Cs2AuYI6 (P4/mmm)

Cs2AuYI6 was built from Cs2AuInI6 (P4/mmm; itself made from CsPbI3 by substitution) by replacing In by Y.

Method
VASP relaxed the cell in r2SCAN, with PBE PAW potentials (Y_sv, I, Cs_sv, Au), a 450 eV cutoff, Gaussian smearing of 0.1 eV. A copy was also relaxed with PBE (VASP) and the machine-learned potential MACE-MPA-0.

Computing times, on virtual CPUs of a shared server
Method | k-points | One run
r2SCAN (VASP) | 5×5×3 | 5.8 min on 2 CPUs
PBE (VASP) | 5×5×3 | 3.1 min on 1 CPU
MACE-MPA-0 | n/a | under 1 s on 1 CPU
One run is the wall time to compute the 10-atom cell from scratch, at fixed geometry with those k-points, plus any analysis of its bands, orbitals and charges, which differs between methods.

A machine-learned potential finds that this structure, once disturbed, distorts and gains at least 65 meV per atom. The density of states is a broadened average over interpolated bands, and can be 20% or more from the value at the Fermi level itself. The orbitals' densities at the program's own Fermi level add up to more than the r2SCAN density of states. Two such values in three are over 10% too low, and some by half. In a related crystal, the density of states at E_F still moved on a denser k-mesh. The formation energy's elemental references include the I2 molecule.

Structure
The crystal is tetragonal (P4/mmm). Its primitive cell in POSCAR format:
Cs2AuYI6
1.0
5.9418 0 0
0 5.9418 0
0 0 12.9911
Y I Cs Au
1 6 2 1
Direct
0 0 0
0 0.5 0
0.5 0 0
0 0 0.2297
0 0.5 0.5
0.5 0 0.5
0 0 0.7703
0.5 0.5 0.2986
0.5 0.5 0.7014
0 0 0.5

Properties
Method | Formation energy (eV/atom) | Volume per atom (Å³) | Bulk modulus (GPa) | Density of states at E_F (states/eV per atom)
r2SCAN | −1.461 | 45.86 | n/a | 0.07
PBE | −1.264 | 47.96 | n/a | 0.07
MACE-MPA-0 | −1.307 | 47.45 | 12 | n/a

It has no band gap in r2SCAN, and the states at the Fermi level are mainly I p and Au d.

Stability
At 0 K, MACE-MPA-0 finds it unstable, with imaginary vibration in a supercell of 40 atoms (down to 103i cm⁻¹).